Relaxed structures: SiS2

In SiS2, every S atom was replaced by Se or Te. Each began in the structure of SiS2, and the atoms and the lattice relaxed within its symmetry.

SiTe2 (I-42d), relaxed in PBEsol (VASP):
{"group": "I-42d", "cell": {"a": 6.283, "c": 9.839}, "sites": [["Si", "4a", 0, 0, 0], ["Te", "8d", 0.2467, 0.75, 0.125]]}

SiSe2 (I-42d), held on the lattice of SiS2, relaxed in PBEsol (VASP):
{"group": "I-42d", "cell": {"a": 5.491, "c": 8.618}, "sites": [["Se", "8d", 0.2373, 0.75, 0.625], ["Si", "4a", 0, 0, 0]]}
